Relaxed structures: BiSbTe3

The Sb and Bi atoms of BiSbTe3 were arranged in different patterns on the sites that they share. All patterns used one cell of 10 atoms with 4 of these sites, and the atoms and the lattice relaxed.

BiSbTe3 (Cm), relaxed in PBE+D3(BJ) (VASP):
{"group": "Cm", "cell": {"a": 7.5, "b": 4.327, "c": 10.356, "beta": 103.91}, "sites": [["Bi", "2a", 0.3979, 0, 0.1988], ["Sb", "2a", 0.0999, 0.5, 0.8023], ["Te", "2a", 0.2113, 0, 0.6351], ["Te", "2a", 0.2897, 0.5, 0.375], ["Te", "2a", 0.4972, 0.5, 0.9949]]}
